Relaxed structures: CdHgS2

In CdHgS2, every Hg atom was replaced by Mg, Zn or Pb. Each began in the structure of CdHgS2, and the atoms and the lattice relaxed within its symmetry.

CdHgS2 (R3m), relaxed in AM05+U (VASP):
{"group": "R3m", "cell": {"a": 4.161, "c": 40.692}, "sites": [["Cd", "3a", 0, 0, 0.0002], ["Cd", "3a", 0, 0, 0.7495], ["Hg", "3a", 0, 0, 0.2504], ["Hg", "3a", 0, 0, 0.4997], ["S", "3a", 0, 0, 0.0626], ["S", "3a", 0, 0, 0.3133], ["S", "3a", 0, 0, 0.5625], ["S", "3a", 0, 0, 0.8119]]}

CdHgS2 (R3m), relaxed in SCAN+rVV10 (VASP):
{"group": "R3m", "cell": {"a": 4.152, "c": 40.574}, "sites": [["Cd", "3a", 0, 0, 0.0001], ["Cd", "3a", 0, 0, 0.2504], ["Hg", "3a", 0, 0, 0.5002], ["Hg", "3a", 0, 0, 0.7496], ["S", "3a", 0, 0, 0.1879], ["S", "3a", 0, 0, 0.4375], ["S", "3a", 0, 0, 0.6868], ["S", "3a", 0, 0, 0.9375]]}

CdHgS2 (R3m), relaxed in r2SCAN+SOC (our DFT code):
{"group": "R3m", "cell": {"a": 4.168, "c": 40.753}, "sites": [["Cd", "3a", 0, 0, 0], ["Cd", "3a", 0, 0, 0.2503], ["Hg", "3a", 0, 0, 0.5002], ["Hg", "3a", 0, 0, 0.7497], ["S", "3a", 0, 0, 0.1879], ["S", "3a", 0, 0, 0.4375], ["S", "3a", 0, 0, 0.6869], ["S", "3a", 0, 0, 0.9374]]}

CdHgS2 (R3m), relaxed in vdW-DF-C09 (SIESTA):
{"group": "R3m", "cell": {"a": 4.16, "c": 40.606}, "sites": [["Cd", "3a", 0, 0, 0.2506], ["Cd", "3a", 0, 0, 0.9998], ["Hg", "3a", 0, 0, 0.5005], ["Hg", "3a", 0, 0, 0.7495], ["S", "3a", 0, 0, 0.1882], ["S", "3a", 0, 0, 0.4376], ["S", "3a", 0, 0, 0.6865], ["S", "3a", 0, 0, 0.9374]]}

CdMgS2 (R3m), relaxed in AM05+U (VASP):
{"group": "R3m", "cell": {"a": 4.078, "c": 39.852}, "sites": [["Cd", "3a", 0, 0, 0.001], ["Cd", "3a", 0, 0, 0.2483], ["Mg", "3a", 0, 0, 0.4991], ["Mg", "3a", 0, 0, 0.7516], ["S", "3a", 0, 0, 0.1848], ["S", "3a", 0, 0, 0.4375], ["S", "3a", 0, 0, 0.6901], ["S", "3a", 0, 0, 0.9375]]}

CdMgS2 (R3m), relaxed in SCAN+rVV10 (VASP):
{"group": "R3m", "cell": {"a": 4.059, "c": 39.779}, "sites": [["Cd", "3a", 0, 0, 0.7521], ["Cd", "3a", 0, 0, 0.9989], ["Mg", "3a", 0, 0, 0.2481], ["Mg", "3a", 0, 0, 0.5011], ["S", "3a", 0, 0, 0.0624], ["S", "3a", 0, 0, 0.3092], ["S", "3a", 0, 0, 0.5624], ["S", "3a", 0, 0, 0.8158]]}

CdMgS2 (R3m), relaxed in r2SCAN+SOC (our DFT code):
{"group": "R3m", "cell": {"a": 4.08, "c": 39.989}, "sites": [["Cd", "3a", 0, 0, 0.7519], ["Cd", "3a", 0, 0, 0.9989], ["Mg", "3a", 0, 0, 0.2483], ["Mg", "3a", 0, 0, 0.5011], ["S", "3a", 0, 0, 0.0624], ["S", "3a", 0, 0, 0.3094], ["S", "3a", 0, 0, 0.5624], ["S", "3a", 0, 0, 0.8155]]}

CdMgS2 (R3m), relaxed in vdW-DF-C09 (SIESTA):
{"group": "R3m", "cell": {"a": 4.084, "c": 39.948}, "sites": [["Cd", "3a", 0, 0, 0.7516], ["Cd", "3a", 0, 0, 0.9992], ["Mg", "3a", 0, 0, 0.2486], ["Mg", "3a", 0, 0, 0.5006], ["S", "3a", 0, 0, 0.0625], ["S", "3a", 0, 0, 0.3101], ["S", "3a", 0, 0, 0.5624], ["S", "3a", 0, 0, 0.815]]}

CdZnS2 (R3m), relaxed in HSE06 (our DFT code):
{"group": "R3m", "cell": {"a": 3.987, "c": 39.489}, "sites": [["Cd", "3a", 0, 0, 0.7537], ["Cd", "3a", 0, 0, 0.9978], ["S", "3a", 0, 0, 0.0618], ["S", "3a", 0, 0, 0.3063], ["S", "3a", 0, 0, 0.5624], ["S", "3a", 0, 0, 0.818], ["Zn", "3a", 0, 0, 0.247], ["Zn", "3a", 0, 0, 0.503]]}

CdZnS2 (R3m), relaxed in AM05+U (VASP):
{"group": "R3m", "cell": {"a": 3.924, "c": 39.006}, "sites": [["Cd", "3a", 0, 0, 0.7548], ["Cd", "3a", 0, 0, 0.9975], ["S", "3a", 0, 0, 0.0617], ["S", "3a", 0, 0, 0.3047], ["S", "3a", 0, 0, 0.5622], ["S", "3a", 0, 0, 0.8193], ["Zn", "3a", 0, 0, 0.2464], ["Zn", "3a", 0, 0, 0.5036]]}

CdZnS2 (R3m), relaxed in SCAN+rVV10 (VASP):
{"group": "R3m", "cell": {"a": 3.941, "c": 39.245}, "sites": [["Cd", "3a", 0, 0, 0.7543], ["Cd", "3a", 0, 0, 0.9977], ["S", "3a", 0, 0, 0.0616], ["S", "3a", 0, 0, 0.3055], ["S", "3a", 0, 0, 0.5623], ["S", "3a", 0, 0, 0.8185], ["Zn", "3a", 0, 0, 0.2467], ["Zn", "3a", 0, 0, 0.5033]]}

CdZnS2 (R3m), relaxed in r2SCAN+SOC (our DFT code):
{"group": "R3m", "cell": {"a": 3.965, "c": 39.43}, "sites": [["Cd", "3a", 0, 0, 0.0022], ["Cd", "3a", 0, 0, 0.2458], ["S", "3a", 0, 0, 0.1816], ["S", "3a", 0, 0, 0.4377], ["S", "3a", 0, 0, 0.6943], ["S", "3a", 0, 0, 0.9383], ["Zn", "3a", 0, 0, 0.4968], ["Zn", "3a", 0, 0, 0.7532]]}

CdZnS2 (R3m), relaxed in vdW-DF-C09 (SIESTA):
{"group": "R3m", "cell": {"a": 3.963, "c": 39.355}, "sites": [["Cd", "3a", 0, 0, 0.002], ["Cd", "3a", 0, 0, 0.246], ["S", "3a", 0, 0, 0.1819], ["S", "3a", 0, 0, 0.4376], ["S", "3a", 0, 0, 0.6939], ["S", "3a", 0, 0, 0.9382], ["Zn", "3a", 0, 0, 0.4971], ["Zn", "3a", 0, 0, 0.7532]]}

CdPbS2 (R3m), unstable to distortion according to a learned potential, relaxed in HSE06 (our DFT code):
{"group": "R3m", "cell": {"a": 4.209, "c": 46.875}, "sites": [["Cd", "3a", 0, 0, 0.2559], ["Cd", "3a", 0, 0, 0.9937], ["Pb", "3a", 0, 0, 0.5047], ["Pb", "3a", 0, 0, 0.7432], ["S", "3a", 0, 0, 0.1996], ["S", "3a", 0, 0, 0.4387], ["S", "3a", 0, 0, 0.6766], ["S", "3a", 0, 0, 0.9376]]}

CdPbS2 (R3m), unstable to distortion according to a learned potential, relaxed in PBEsol (our DFT code):
{"group": "R3m", "cell": {"a": 4.159, "c": 46.289}, "sites": [["Cd", "3a", 0, 0, 0.0064], ["Cd", "3a", 0, 0, 0.7443], ["Pb", "3a", 0, 0, 0.2573], ["Pb", "3a", 0, 0, 0.496], ["S", "3a", 0, 0, 0.0621], ["S", "3a", 0, 0, 0.323], ["S", "3a", 0, 0, 0.5608], ["S", "3a", 0, 0, 0.8002]]}

CdPbS2 (R3m), unstable to distortion according to a learned potential, relaxed in r2SCAN (our DFT code):
{"group": "R3m", "cell": {"a": 4.193, "c": 46.928}, "sites": [["Cd", "3a", 0, 0, 0.0065], ["Cd", "3a", 0, 0, 0.7441], ["Pb", "3a", 0, 0, 0.2571], ["Pb", "3a", 0, 0, 0.4955], ["S", "3a", 0, 0, 0.0622], ["S", "3a", 0, 0, 0.3234], ["S", "3a", 0, 0, 0.5611], ["S", "3a", 0, 0, 0.8001]]}

CdPbS2 (R3m), unstable to distortion according to a learned potential, relaxed in AM05+U (VASP):
{"group": "R3m", "cell": {"a": 4.191, "c": 46.451}, "sites": [["Cd", "3a", 0, 0, 0.0062], ["Cd", "3a", 0, 0, 0.7443], ["Pb", "3a", 0, 0, 0.257], ["Pb", "3a", 0, 0, 0.4957], ["S", "3a", 0, 0, 0.0622], ["S", "3a", 0, 0, 0.3231], ["S", "3a", 0, 0, 0.561], ["S", "3a", 0, 0, 0.8004]]}

CdPbS2 (R3m), unstable to distortion according to a learned potential, relaxed in SCAN+rVV10 (VASP):
{"group": "R3m", "cell": {"a": 4.158, "c": 46.702}, "sites": [["Cd", "3a", 0, 0, 0.0065], ["Cd", "3a", 0, 0, 0.7443], ["Pb", "3a", 0, 0, 0.2573], ["Pb", "3a", 0, 0, 0.4959], ["S", "3a", 0, 0, 0.0621], ["S", "3a", 0, 0, 0.323], ["S", "3a", 0, 0, 0.5609], ["S", "3a", 0, 0, 0.8001]]}

CdPbS2 (R3m), unstable to distortion according to a learned potential, relaxed in r2SCAN+SOC (our DFT code):
{"group": "R3m", "cell": {"a": 4.182, "c": 47.095}, "sites": [["Cd", "3a", 0, 0, 0.256], ["Cd", "3a", 0, 0, 0.9935], ["Pb", "3a", 0, 0, 0.5046], ["Pb", "3a", 0, 0, 0.7428], ["S", "3a", 0, 0, 0.2001], ["S", "3a", 0, 0, 0.4388], ["S", "3a", 0, 0, 0.6764], ["S", "3a", 0, 0, 0.9377]]}

CdPbS2 (R3m), unstable to distortion according to a learned potential, relaxed in vdW-DF-C09 (SIESTA):
{"group": "R3m", "cell": {"a": 4.174, "c": 46.52}, "sites": [["Cd", "3a", 0, 0, 0.2557], ["Cd", "3a", 0, 0, 0.9936], ["Pb", "3a", 0, 0, 0.5036], ["Pb", "3a", 0, 0, 0.7423], ["S", "3a", 0, 0, 0.2], ["S", "3a", 0, 0, 0.4394], ["S", "3a", 0, 0, 0.6774], ["S", "3a", 0, 0, 0.9381]]}

CdPbS2 (R3m), held on the lattice of CdHgS2, relaxed in HSE06 (our DFT code):
{"group": "R3m", "cell": {"a": 4.177, "c": 40.871}, "sites": [["Cd", "3a", 0, 0, 0.2598], ["Cd", "3a", 0, 0, 0.9964], ["Pb", "3a", 0, 0, 0.5049], ["Pb", "3a", 0, 0, 0.742], ["S", "3a", 0, 0, 0.1995], ["S", "3a", 0, 0, 0.4377], ["S", "3a", 0, 0, 0.6738], ["S", "3a", 0, 0, 0.936]]}

CdPbS2 (R3m), held on the lattice of CdHgS2, relaxed in PBEsol (our DFT code):
{"group": "R3m", "cell": {"a": 4.139, "c": 40.477}, "sites": [["Cd", "3a", 0, 0, 0.0032], ["Cd", "3a", 0, 0, 0.7393], ["Pb", "3a", 0, 0, 0.2589], ["Pb", "3a", 0, 0, 0.4952], ["S", "3a", 0, 0, 0.064], ["S", "3a", 0, 0, 0.3273], ["S", "3a", 0, 0, 0.5623], ["S", "3a", 0, 0, 0.7998]]}

CdPbS2 (R3m), held on the lattice of CdHgS2, relaxed in r2SCAN (our DFT code):
{"group": "R3m", "cell": {"a": 4.177, "c": 40.85}, "sites": [["Cd", "3a", 0, 0, 0.0034], ["Cd", "3a", 0, 0, 0.7396], ["Pb", "3a", 0, 0, 0.2584], ["Pb", "3a", 0, 0, 0.4951], ["S", "3a", 0, 0, 0.0641], ["S", "3a", 0, 0, 0.3269], ["S", "3a", 0, 0, 0.5624], ["S", "3a", 0, 0, 0.8001]]}

CdPbS2 (R3m), held on the lattice of CdHgS2, relaxed in AM05+U (VASP):
{"group": "R3m", "cell": {"a": 4.161, "c": 40.692}, "sites": [["Cd", "3a", 0, 0, 0.0034], ["Cd", "3a", 0, 0, 0.7401], ["Pb", "3a", 0, 0, 0.2582], ["Pb", "3a", 0, 0, 0.4953], ["S", "3a", 0, 0, 0.064], ["S", "3a", 0, 0, 0.3263], ["S", "3a", 0, 0, 0.5622], ["S", "3a", 0, 0, 0.8005]]}

CdPbS2 (R3m), held on the lattice of CdHgS2, relaxed in SCAN+rVV10 (VASP):
{"group": "R3m", "cell": {"a": 4.152, "c": 40.574}, "sites": [["Cd", "3a", 0, 0, 0.0031], ["Cd", "3a", 0, 0, 0.7392], ["Pb", "3a", 0, 0, 0.2587], ["Pb", "3a", 0, 0, 0.4951], ["S", "3a", 0, 0, 0.0642], ["S", "3a", 0, 0, 0.3273], ["S", "3a", 0, 0, 0.5624], ["S", "3a", 0, 0, 0.8]]}

CdPbS2 (R3m), held on the lattice of CdHgS2, relaxed in r2SCAN+SOC (our DFT code):
{"group": "R3m", "cell": {"a": 4.168, "c": 40.753}, "sites": [["Cd", "3a", 0, 0, 0.0034], ["Cd", "3a", 0, 0, 0.7394], ["Pb", "3a", 0, 0, 0.2585], ["Pb", "3a", 0, 0, 0.495], ["S", "3a", 0, 0, 0.0642], ["S", "3a", 0, 0, 0.3271], ["S", "3a", 0, 0, 0.5623], ["S", "3a", 0, 0, 0.8]]}

CdPbS2 (R3m), held on the lattice of CdHgS2, relaxed in vdW-DF-C09 (SIESTA):
{"group": "R3m", "cell": {"a": 4.159, "c": 40.614}, "sites": [["Cd", "3a", 0, 0, 0.0037], ["Cd", "3a", 0, 0, 0.7379], ["Pb", "3a", 0, 0, 0.2595], ["Pb", "3a", 0, 0, 0.4949], ["S", "3a", 0, 0, 0.0648], ["S", "3a", 0, 0, 0.3282], ["S", "3a", 0, 0, 0.5622], ["S", "3a", 0, 0, 0.7989]]}
